Relaxed structures from a DFT study of interstitial Cr in LiNbO3 (R3c)

They can include metastable forms and reference structures, such as a clean host or a free molecule. Learned potentials proposed many of the starting structures, and made any amorphous part.

A periodic cell (CrLi16Nb16O48, charge +4, atomic moments summing to 1.8 μB), relaxed in r2SCAN:
81
Lattice="-5.1376 -8.8986 0 -10.2753 0 0 -5.1376 -2.9662 -9.2559" pbc="T T T"
Li -17.934 -7.419 -9.172
Li -10.256 -2.925 -8.816
Nb -15.333 -5.93 -8.553
Nb -17.932 -10.386 -8.527
Nb -12.793 -10.368 -8.454
Nb -10.218 -5.877 -8.533
O -9.334 -10.572 -7.679
O -17.249 -8.819 -7.71
O -12.069 -8.838 -7.66
O -14.343 -7.288 -7.67
O -9.217 -7.235 -7.685
O -11.906 -6.085 -7.669
O -6.737 -6.096 -7.685
O -14.645 -4.384 -7.661
O -6.675 -2.87 -7.689
O -14.469 -10.536 -7.602
O -9.563 -4.347 -7.621
O -11.786 -2.804 -7.591
Li -10.151 -8.873 -7.15
Li -15.385 -8.851 -7.005
Li -7.687 -4.463 -6.963
Li -12.757 -4.417 -6.973
Nb -7.62 -7.372 -6.259
Nb -12.757 -7.346 -6.276
Nb -5.06 -3.059 -6.289
Nb -10.246 -2.933 -6.131
O -10.94 -10.348 -5.388
O -8.627 -8.782 -5.422
O -16.226 -7.591 -5.381
O -8.315 -5.856 -5.37
O -13.75 -8.747 -5.342
O -11.094 -7.528 -5.338
O -13.466 -5.86 -5.336
O -11.226 -4.327 -5.3
O -6.067 -4.332 -5.329
O -13.703 -3.157 -5.327
O -8.554 -3.135 -5.294
O -16.073 -10.313 -5.238
Li -17.955 -10.383 -4.697
Li -15.36 -5.937 -4.673
Li -10.173 -5.895 -4.678
Li -7.664 -1.503 -4.612
Nb -10.24 -9.002 -4.194
Nb -15.224 -8.827 -4.002
Nb -12.792 -4.457 -3.947
Nb -7.669 -4.423 -3.927
O -12.11 -2.872 -3.06
O -4.066 -1.285 -3.054
O -11.76 -9.055 -3.008
O -6.794 -8.823 -2.969
O -9.344 -7.426 -2.96
O -14.673 -7.321 -3.032
O -6.771 -5.925 -3.008
O -11.792 -5.822 -3.018
O -9.334 -4.649 -3.044
O -4.224 -4.624 -3.05
O -6.966 -2.921 -3.019
O -9.187 -1.294 -3.032
Li -10.162 -2.927 -2.359
Li -5.096 -2.923 -2.362
Li -12.785 -7.461 -2.328
Cr -7.663 -7.459 -2.161
Li -10.219 -8.922 -1.652
Nb -10.299 -5.894 -1.632
Nb -5.028 -5.832 -1.628
Nb -2.478 -1.591 -1.64
Nb -7.649 -1.472 -1.591
O -8.363 -8.788 -0.837
O -6.205 -7.279 -0.849
O -8.491 -6.186 -0.83
O -13.448 -8.819 -0.732
O -11.138 -7.358 -0.734
O -13.713 -6.108 -0.7
O -10.89 -4.404 -0.695
O -5.764 -4.348 -0.733
O -8.633 -2.836 -0.731
O -3.494 -2.825 -0.708
O -11.095 -1.649 -0.749
O -5.917 -1.551 -0.732
Li -15.36 -8.865 -0.096
Li -7.642 -4.453 -0.085

A periodic cell (CrLi16Nb16O48, charge +3, atomic moments summing to 2.7 μB), relaxed in r2SCAN:
81
Lattice="-5.1376 -8.8986 0 -10.2753 0 0 -5.1376 -2.9662 -9.2559" pbc="T T T"
Li -7.708 -7.422 -9.244
Nb -18.045 -10.337 -8.564
Nb -12.867 -10.345 -8.558
Nb -10.322 -5.982 -8.563
Nb -15.431 -5.908 -8.435
O -9.437 -10.556 -7.68
O -14.568 -10.499 -7.672
O -17.352 -8.823 -7.664
O -9.598 -4.396 -7.699
O -11.906 -2.85 -7.725
O -12.195 -8.814 -7.649
O -14.45 -7.291 -7.598
O -9.331 -7.291 -7.621
O -11.974 -6.107 -7.634
O -6.852 -6.095 -7.603
O -14.748 -4.375 -7.578
O -6.77 -2.804 -7.637
Li -15.483 -8.874 -6.969
Li -10.311 -8.913 -6.964
Li -12.864 -4.429 -6.97
Li -7.73 -4.438 -6.911
Nb -10.305 -3.002 -6.457
Nb -12.856 -7.419 -6.249
Nb -7.73 -7.385 -6.225
Nb -5.21 -2.911 -6.236
O -10.997 -10.271 -5.356
O -13.552 -5.843 -5.355
O -16.212 -10.392 -5.303
O -8.639 -8.856 -5.305
O -13.858 -8.784 -5.327
O -16.333 -7.609 -5.344
O -11.172 -7.578 -5.341
O -8.431 -5.884 -5.314
O -6.2 -4.27 -5.338
O -11.305 -4.248 -5.347
O -8.745 -3.137 -5.316
O -13.762 -2.998 -5.302
Li -10.303 -5.881 -4.649
Li -5.219 -5.899 -4.644
Li -7.727 -1.521 -4.644
Cr -2.581 -1.471 -4.423
Nb -15.357 -8.858 -3.942
Nb -10.363 -8.819 -3.915
Nb -12.915 -4.531 -3.95
Nb -7.737 -4.43 -3.904
Li -10.309 -2.976 -3.94
O -6.876 -9.122 -3.119
O -12.154 -2.842 -3.129
O -4.103 -1.354 -3.114
O -11.979 -9.067 -3.014
O -14.766 -7.36 -3.006
O -9.634 -7.321 -3.031
O -11.896 -5.771 -3.013
O -6.759 -5.796 -3.029
O -4.297 -4.615 -3.047
O -9.468 -4.514 -3.034
O -7.075 -2.882 -3.034
O -9.387 -1.427 -3.029
Li -7.744 -7.412 -2.358
Li -5.175 -2.938 -2.367
Li -12.867 -7.406 -2.229
Li -10.283 -2.936 -1.857
Nb -10.299 -5.884 -1.578
Nb -5.193 -5.915 -1.599
Nb -7.742 -1.486 -1.574
Nb -2.599 -1.471 -1.506
O -13.564 -8.822 -0.752
O -8.445 -8.828 -0.716
O -6.186 -7.287 -0.729
O -11.316 -7.241 -0.735
O -13.793 -6.093 -0.721
O -8.627 -6.081 -0.719
O -10.972 -4.351 -0.668
O -5.869 -4.374 -0.707
O -3.577 -2.866 -0.725
O -6.063 -1.663 -0.723
O -11.2 -1.64 -0.656
O -8.742 -2.814 -0.645
Li -10.359 -8.868 -0.145
Li -5.151 -8.859 -0.015
Li -7.761 -4.427 -0.009

A periodic cell (CrLi38Nb38O114, charge +4, atomic moments summing to 1.8 μB), relaxed in r2SCAN:
191
Lattice="7.7065 10.3818 4.6279 12.8441 -1.4831 -4.6279 -5.1376 11.8649 -4.6279" pbc="T T T"
O 8.389 9.024 -7.74
O 6.129 10.567 -7.689
O 8.557 11.925 -7.637
Li 5.121 8.898 -6.976
Li 10.308 8.897 -6.959
Cr 7.69 13.291 -6.818
Nb 10.271 5.955 -6.255
Nb 7.746 10.244 -6.309
Nb 2.569 10.376 -6.252
Li 5.151 11.839 -6.315
Nb 10.334 14.927 -6.306
O 6.994 11.964 -5.506
O 9.149 13.471 -5.519
O 6.871 14.571 -5.508
O 12.148 3.024 -5.396
O 9.282 4.582 -5.375
O 6.819 5.751 -5.355
O 4.47 7.511 -5.378
O 9.585 7.495 -5.382
O 6.735 9.023 -5.353
O 11.843 9.03 -5.369
O -0.874 10.215 -5.371
O 9.383 10.232 -5.379
O 4.307 10.296 -5.388
O 1.918 11.943 -5.389
O 12.174 11.944 -5.376
O 4.238 13.389 -5.381
O 9.577 16.37 -5.364
O 11.852 17.901 -5.382
O 11.943 5.756 -5.346
O 1.614 9.037 -5.346
O 11.903 14.659 -5.344
Li 10.283 3.005 -4.703
Li 10.283 11.877 -4.662
Li 7.688 16.314 -4.66
Li 2.569 7.401 -4.628
Li 7.712 7.413 -4.599
Li 12.841 7.439 -4.631
Li 0.055 11.838 -4.642
Li 12.841 16.308 -4.598
Nb 10.249 -0.12 -4.218
Li 5.097 11.868 -4.235
Nb 7.721 4.481 -3.974
Nb 12.816 4.476 -3.967
Nb -2.439 13.379 -4.02
Nb 15.395 17.757 -3.981
Nb -0.001 8.913 -3.921
Nb 5.113 8.906 -3.914
Nb 10.285 8.902 -3.929
Nb 2.561 13.343 -3.935
Nb 12.847 13.34 -3.914
Nb 7.705 13.358 -3.872
Nb 10.266 17.811 -3.923
O 5.83 1.554 -3.06
O 13.717 2.959 -3.055
O 3.584 3.102 -3.063
O 8.747 3.051 -3.086
O 6.056 4.277 -3.052
O 11.162 4.26 -3.06
O 3.24 6.005 -3.063
O 11.275 7.54 -3.058
O 6.129 7.558 -3.056
O 8.601 8.704 -3.053
O 10.962 10.441 -3.059
O 0.674 10.469 -3.058
O 8.7 11.975 -3.09
O 0.897 13.169 -3.066
O 11.154 13.17 -3.075
O 16.308 13.173 -3.061
O -1.878 14.895 -3.055
O 3.239 14.9 -3.059
O 8.407 14.893 -3.075
O 13.517 14.905 -3.06
O 0.966 16.446 -3.051
O 6.15 16.426 -3.073
O 3.464 17.615 -3.064
O 13.753 17.644 -3.051
O 10.967 19.363 -3.07
O 8.747 -0.136 -3.019
O 11.162 1.458 -2.996
O 8.398 5.972 -3.048
O 13.522 5.952 -3.034
O 0.987 7.548 -3.047
O -1.672 8.733 -3.044
O 3.453 8.738 -3.049
O 13.723 8.707 -3.041
O 16.098 10.435 -3.046
O 5.808 10.461 -3.039
O -1.612 12.013 -3.033
O 3.564 12.011 -3.022
O 13.839 11.989 -3.036
O 6.028 13.174 -3.047
O 11.28 16.457 -3.049
O 16.402 16.464 -3.048
O 8.603 17.638 -3.047
Li 7.702 1.45 -2.37
Li -0.007 5.935 -2.358
Li 5.125 5.967 -2.358
Li 10.293 5.965 -2.31
Li 15.392 5.973 -2.33
Li 2.558 10.396 -2.306
Li 7.703 10.377 -2.322
Li 12.841 10.374 -2.319
Li 0.019 14.811 -2.289
Li 5.14 14.843 -2.315
Li 10.287 14.839 -2.319
Li 15.41 14.827 -2.346
Li 7.712 19.306 -2.31
Nb 0.031 3.001 -1.654
Nb 5.202 2.995 -1.672
Nb 10.181 3.003 -1.669
Nb 2.547 7.418 -1.608
Nb 7.717 7.436 -1.617
Nb 12.833 7.415 -1.609
Nb 0.008 11.867 -1.601
Nb 10.287 11.863 -1.62
Nb 15.41 11.871 -1.629
Nb 2.59 16.305 -1.628
Nb 7.706 16.338 -1.608
Nb 12.837 16.331 -1.62
Nb 5.144 20.791 -1.598
Nb 5.135 11.862 -1.545
O 1.693 2.804 -0.77
O 6.856 2.797 -0.766
O 4.456 4.499 -0.751
O 11.823 6.048 -0.751
O 17.258 8.921 -0.785
O 9.286 10.502 -0.759
O 19.593 10.477 -0.802
O 9.607 13.408 -0.756
O 9.391 16.135 -0.759
O 1.667 20.593 -0.76
O 1.874 0.076 -0.702
O 4.176 1.617 -0.73
O 9.595 4.465 -0.703
O 1.568 6.042 -0.722
O 6.695 6.054 -0.741
O 4.229 7.237 -0.747
O 9.377 7.212 -0.734
O 14.516 7.216 -0.748
O 1.874 8.961 -0.734
O 7.031 8.955 -0.738
O 12.168 8.952 -0.714
O 4.141 10.5 -0.714
O 14.447 10.509 -0.732
O 1.672 11.694 -0.721
O 6.827 11.698 -0.731
O 11.964 11.679 -0.746
O 17.128 11.729 -0.743
O 4.454 13.428 -0.738
O 14.738 13.4 -0.739
O 1.557 14.983 -0.741
O 6.715 14.973 -0.747
O 11.864 14.968 -0.741
O 4.244 16.154 -0.741
O 1.893 17.878 -0.742
O 7.037 17.877 -0.735
O 4.159 19.42 -0.736
Li 2.57 4.45 -0.081
Li 7.713 4.467 0.027
Li 5.133 8.903 -0.046
Li 10.267 8.904 -0.003
Li 15.351 8.86 -0.022
Li 12.844 13.348 -0.035
Li 2.578 13.364 -0.011
Li 7.716 13.363 -0.023
Li 5.158 17.811 -0.011
Nb 5.153 5.892 0.626
Nb 10.3 5.958 0.726
Nb 2.553 10.378 0.713
Nb 7.729 10.389 0.701
Nb 12.842 10.391 0.691
Nb 5.146 14.846 0.702
Nb 10.287 14.84 0.684
O 3.406 5.742 1.538
O 6.142 13.475 1.546
O 5.819 7.452 1.556
O 10.976 7.482 1.594
O 3.556 9.01 1.567
O 8.732 9.027 1.573
O 13.893 9.055 1.569
O 6.042 10.189 1.558
O 11.19 10.221 1.597
O 8.412 11.932 1.552
O 8.599 14.659 1.552
O 5.816 16.398 1.57
Li 5.169 11.866 2.111
Li 10.277 11.897 2.245
Li 7.755 7.414 2.268
Nb 5.167 8.788 2.924
Li 7.711 10.351 4.526

A periodic cell (CrLi38Nb38O114, charge +2, atomic moments summing to 1.8 μB), relaxed in r2SCAN:
191
Lattice="7.7065 10.3818 4.6279 12.8441 -1.4831 -4.6279 -5.1376 11.8649 -4.6279" pbc="T T T"
Li 7.71 10.379 -9.236
O 8.389 8.959 -7.676
O 6.137 10.51 -7.676
O 8.616 11.697 -7.662
Li 5.152 8.902 -6.946
Li 10.264 8.898 -6.935
Li 7.695 13.346 -6.924
Nb 10.28 5.921 -6.23
Nb 2.573 10.4 -6.222
Nb 7.728 10.4 -6.246
Nb 10.264 14.829 -6.234
O 12.182 3.033 -5.359
O 11.964 5.75 -5.359
O 4.468 7.473 -5.366
O 9.599 7.466 -5.351
O 1.571 9.029 -5.367
O 6.723 9.022 -5.36
O 11.849 9.02 -5.364
O -0.898 10.209 -5.361
O 4.257 10.222 -5.366
O 9.39 10.193 -5.352
O 7.037 11.925 -5.36
O 12.158 11.922 -5.36
O 9.298 13.484 -5.35
O 6.822 14.642 -5.363
O 11.952 14.663 -5.382
O 9.291 4.564 -5.348
O 6.83 5.749 -5.349
O 1.884 11.937 -5.349
O 4.145 13.465 -5.349
O 9.607 16.369 -5.322
O 11.848 17.929 -5.323
Li 2.57 7.416 -4.871
Li 12.813 7.425 -4.665
Li 10.263 2.948 -4.624
Li 7.723 7.404 -4.632
Li 0.004 11.884 -4.632
Li 5.143 11.874 -4.617
Li 10.274 11.864 -4.608
Li 7.714 16.312 -4.62
Li 12.845 16.319 -4.62
Nb 12.815 4.392 -3.954
Nb -0.05 8.941 -3.961
Nb 5.199 8.92 -3.96
Nb 10.267 -0.003 -3.92
Nb 7.714 4.444 -3.913
Nb 10.291 8.878 -3.928
Nb -2.558 13.369 -3.928
Nb 2.569 13.355 -3.913
Nb 7.699 13.352 -3.906
Nb 12.849 13.355 -3.92
Nb 15.413 17.786 -3.906
Nb 10.276 17.796 -3.842
O 10.956 1.546 -3.056
O 3.321 5.949 -3.094
O 13.71 5.966 -3.095
O 0.923 7.499 -3.094
O 11.309 7.508 -3.074
O 3.464 8.8 -3.094
O 13.846 11.984 -3.057
O -1.88 14.936 -3.074
O 3.458 17.612 -3.057
O 8.594 -0.178 -3.049
O 5.828 1.542 -3.034
O 3.565 3.069 -3.045
O 8.712 3.085 -3.041
O 13.828 3.079 -3.037
O 6.037 4.265 -3.036
O 11.185 4.29 -3.029
O 8.388 5.991 -3.033
O 6.116 7.542 -3.035
O -1.693 8.728 -3.047
O 8.606 8.71 -3.043
O 13.736 8.732 -3.036
O 0.687 10.423 -3.035
O 5.837 10.45 -3.046
O 10.962 10.419 -3.033
O 16.108 10.414 -3.029
O -1.57 11.995 -3.043
O 3.565 11.993 -3.037
O 8.705 11.985 -3.049
O 0.894 13.166 -3.033
O 6.027 13.173 -3.034
O 11.173 13.16 -3.048
O 16.299 13.159 -3.041
O 3.249 14.898 -3.04
O 8.387 14.891 -3.042
O 13.533 14.892 -3.048
O 0.968 16.438 -3.03
O 6.133 16.428 -3.048
O 11.265 16.42 -3.013
O 16.406 16.428 -3.036
O 8.59 17.63 -3.013
O 13.737 17.613 -3.043
O 10.975 19.34 -3.013
Li 7.711 1.488 -2.302
Li -0.04 5.91 -2.331
Li 5.178 5.907 -2.331
Li 10.283 5.933 -2.298
Li 2.574 10.429 -2.33
Li 7.715 10.392 -2.307
Li 12.851 10.393 -2.296
Li -0.003 14.835 -2.299
Li 5.133 14.83 -2.302
Li 10.274 14.818 -2.318
Li 15.417 14.825 -2.302
Li 7.699 19.289 -2.318
Nb 2.569 7.415 -1.969
Li 15.412 5.933 -1.851
Nb 0.004 2.934 -1.623
Nb 5.147 2.974 -1.601
Nb 10.275 2.954 -1.596
Nb 7.733 7.432 -1.623
Nb 12.851 7.427 -1.605
Nb 17.99 7.403 -1.606
Nb 10.284 11.837 -1.618
Nb -0.027 11.877 -1.623
Nb 5.128 11.867 -1.602
Nb 15.406 11.87 -1.596
Nb 2.58 16.317 -1.596
Nb 7.69 16.306 -1.593
Nb 12.861 16.301 -1.593
Nb 5.112 20.77 -1.62
O 11.863 6.048 -0.753
O 17.291 8.949 -0.753
O 1.893 0.067 -0.725
O 4.15 1.612 -0.722
O 1.679 2.783 -0.737
O 6.818 2.798 -0.721
O 4.453 4.52 -0.731
O 9.602 4.507 -0.735
O 1.637 6.083 -0.681
O 6.696 6.066 -0.731
O 9.386 7.24 -0.732
O 14.514 7.227 -0.695
O 4.189 7.274 -0.68
O 1.882 8.888 -0.679
O 12.169 8.935 -0.722
O 7.027 8.959 -0.737
O 4.136 10.494 -0.731
O 9.273 10.503 -0.724
O 14.41 10.5 -0.735
O 19.561 10.498 -0.732
O 1.675 11.662 -0.731
O 6.807 11.684 -0.723
O 11.95 11.674 -0.732
O 17.087 11.678 -0.736
O 4.446 13.401 -0.72
O 9.592 13.397 -0.732
O 14.729 13.407 -0.72
O 6.703 14.941 -0.72
O 11.864 14.934 -0.737
O 1.572 14.958 -0.736
O 4.248 16.136 -0.72
O 9.378 16.125 -0.738
O 1.891 17.865 -0.735
O 7.003 17.854 -0.738
O 4.136 19.41 -0.733
O 1.657 20.59 -0.723
Li 2.578 4.416 -0.038
Li 7.73 4.446 0.004
Li 5.163 8.922 -0.04
Li 10.278 8.901 0.02
Li 15.41 8.896 0.006
Li 7.69 13.34 -0.003
Li 12.852 13.34 0.011
Li 2.561 13.368 0.003
Li 5.128 17.796 0.011
Cr 2.569 7.415 0.441
Nb 5.202 5.934 0.674
Nb 10.281 5.923 0.708
Nb 2.536 10.434 0.675
Nb 7.682 10.378 0.699
Nb 12.855 10.386 0.722
Nb 5.131 14.825 0.715
Nb 10.264 14.766 0.668
O 3.392 5.922 1.532
O 3.452 8.873 1.533
O 5.834 7.468 1.592
O 10.95 7.473 1.58
O 8.682 9.028 1.593
O 13.843 9.022 1.586
O 5.987 10.183 1.554
O 11.167 10.2 1.579
O 8.379 11.921 1.584
O 6.133 13.47 1.595
O 8.612 14.662 1.593
O 5.813 16.368 1.592
Li 7.716 7.405 2.331
Li 5.137 11.858 2.33
Li 10.282 11.854 2.32

A periodic cell (CrLi38Nb38O114, charge +6), relaxed in r2SCAN:
191
Lattice="7.7065 10.3818 4.6279 12.8441 -1.4831 -4.6279 -5.1376 11.8649 -4.6279" pbc="T T T"
O 8.364 9.062 -7.74
O 6.126 10.589 -7.675
O 8.488 12.043 -7.604
Li 10.293 8.945 -6.961
Li 5.09 8.881 -6.947
Cr 7.706 13.373 -6.914
Nb 10.134 6.016 -6.355
Nb 7.706 10.243 -6.27
Li 5.133 11.801 -6.331
Nb 10.395 14.893 -6.255
Nb 2.566 10.37 -6.249
O 7.008 12.001 -5.508
O 9.142 13.466 -5.52
O 6.871 14.553 -5.521
O 12.133 3.025 -5.369
O 9.288 4.593 -5.38
O 6.824 5.747 -5.35
O 11.898 5.846 -5.361
O 4.468 7.504 -5.36
O 9.545 7.512 -5.383
O 11.808 9.053 -5.371
O -0.877 10.225 -5.358
O 9.359 10.248 -5.375
O 4.304 10.28 -5.382
O 1.936 11.949 -5.391
O 12.176 11.966 -5.378
O 4.263 13.392 -5.391
O 9.568 16.336 -5.372
O 11.844 17.862 -5.386
O 1.608 9.043 -5.327
O 6.728 9.012 -5.331
O 11.952 14.681 -5.318
Li 10.245 3.004 -4.76
Li 10.284 11.87 -4.66
Li 7.692 16.319 -4.656
Li 2.56 7.391 -4.623
Li 7.683 7.419 -4.561
Li 12.826 7.541 -4.632
Li 0.105 11.809 -4.635
Li 12.859 16.304 -4.558
Li 5.09 11.876 -4.234
Nb 12.685 4.649 -4.125
Nb -2.33 13.384 -4.113
Nb 7.753 4.499 -3.999
Nb 15.341 17.824 -4.012
Nb -0.004 8.908 -3.915
Nb 5.092 8.904 -3.892
Nb 10.267 8.915 -3.916
Nb 2.567 13.344 -3.925
Nb 7.698 13.348 -3.866
Nb 12.86 13.319 -3.885
Nb 10.26 17.793 -3.921
O 5.842 1.554 -3.061
O 8.773 3.054 -3.088
O 6.062 4.295 -3.06
O 11.262 7.545 -3.061
O -1.697 8.749 -3.05
O 10.955 10.441 -3.05
O 8.694 11.971 -3.078
O 0.9 13.167 -3.065
O 11.152 13.165 -3.072
O -1.925 14.908 -3.052
O 8.395 14.888 -3.073
O 6.141 16.424 -3.068
O 16.367 16.47 -3.061
O 10.955 19.345 -3.067
O 8.767 -0.134 -3.008
O 11.305 1.452 -2.975
O 13.582 2.826 -3.01
O 3.584 3.095 -3.05
O 11.165 4.224 -3.049
O 13.499 5.93 -3.023
O 3.218 6 -3.043
O 8.401 5.972 -3.038
O 0.966 7.542 -3.026
O 6.119 7.561 -3.039
O 3.438 8.73 -3.018
O 8.589 8.704 -3.036
O 13.719 8.69 -3.036
O 16.097 10.42 -3.034
O 0.659 10.467 -3.048
O 5.799 10.46 -3.034
O -1.622 12.03 -3.025
O 3.558 12.01 -3.021
O 13.845 11.973 -3.013
O 6.022 13.17 -3.038
O 16.313 13.161 -3.039
O 3.235 14.903 -3.045
O 13.513 14.894 -3.036
O 0.961 16.43 -3.042
O 11.284 16.449 -3.035
O 3.465 17.617 -3.038
O 8.6 17.622 -3.049
O 13.744 17.65 -3.041
Li -0.023 5.918 -2.45
Li 7.731 1.434 -2.382
Li 5.112 5.983 -2.363
Li 15.377 14.803 -2.36
Li 15.353 5.929 -2.34
Li 10.28 5.993 -2.282
Li 2.547 10.398 -2.3
Li 7.69 10.375 -2.315
Li 12.838 10.364 -2.307
Li 0.037 14.794 -2.276
Li 5.137 14.844 -2.312
Li 10.278 14.831 -2.31
Li 7.718 19.299 -2.302
Nb 5.275 3.026 -1.736
Nb 0.011 2.991 -1.646
Nb 10.152 3.056 -1.634
Nb 2.529 7.412 -1.593
Nb 7.704 7.434 -1.598
Nb 12.819 7.403 -1.604
Nb -0.003 11.876 -1.599
Nb 10.278 11.859 -1.61
Nb 15.412 11.853 -1.612
Nb 2.587 16.304 -1.607
Nb 7.704 16.329 -1.602
Nb 12.824 16.32 -1.604
Nb 5.148 20.797 -1.586
Nb 5.127 11.863 -1.54
O 6.879 2.807 -0.771
O 4.453 4.479 -0.759
O 11.796 6.04 -0.751
O 17.176 8.84 -0.796
O 19.577 10.471 -0.765
O 1.644 20.598 -0.756
O 1.873 0.101 -0.684
O 4.24 1.606 -0.73
O 1.677 2.804 -0.738
O 9.551 4.488 -0.677
O 1.537 6.019 -0.686
O 6.68 6.042 -0.735
O 4.204 7.215 -0.729
O 9.364 7.216 -0.713
O 14.5 7.181 -0.746
O 1.855 8.948 -0.72
O 7.019 8.95 -0.718
O 12.167 8.939 -0.699
O 4.126 10.5 -0.709
O 9.275 10.507 -0.738
O 14.447 10.496 -0.724
O 1.652 11.682 -0.706
O 6.812 11.692 -0.711
O 11.958 11.669 -0.738
O 17.136 11.7 -0.711
O 4.453 13.421 -0.716
O 9.604 13.402 -0.741
O 14.754 13.388 -0.721
O 1.564 14.979 -0.717
O 6.711 14.973 -0.734
O 11.862 14.964 -0.717
O 9.382 16.124 -0.743
O 4.239 16.154 -0.72
O 1.887 17.886 -0.732
O 7.042 17.878 -0.731
O 4.149 19.442 -0.72
Li 2.593 4.454 -0.133
Li 5.116 8.897 -0.076
Li 12.843 13.334 -0.062
Li 5.156 17.82 -0.056
Li 15.278 8.815 -0.021
Li 10.256 8.908 0.003
Li 2.579 13.355 -0.007
Li 7.706 13.359 -0.02
Li 7.701 4.48 0.07
Nb 17.889 10.138 0.328
Nb 5.13 5.837 0.61
Nb 2.546 10.376 0.714
Nb 7.718 10.375 0.716
Nb 12.831 10.384 0.693
Nb 10.282 14.829 0.698
Nb 5.138 14.854 0.71
Nb 10.299 5.973 0.753
O 3.38 5.698 1.535
O 5.826 7.417 1.545
O 10.977 7.493 1.619
O 3.549 8.978 1.557
O 8.728 9.03 1.592
O 13.892 9.055 1.575
O 6.029 10.172 1.574
O 11.184 10.229 1.608
O 8.385 11.926 1.583
O 6.141 13.485 1.57
O 8.597 14.641 1.579
O 5.806 16.405 1.586
Li 5.17 11.866 1.996
Li 10.267 11.907 2.184
Li 7.77 7.403 2.261
Nb 5.141 8.705 2.859
Li 7.707 10.343 4.499
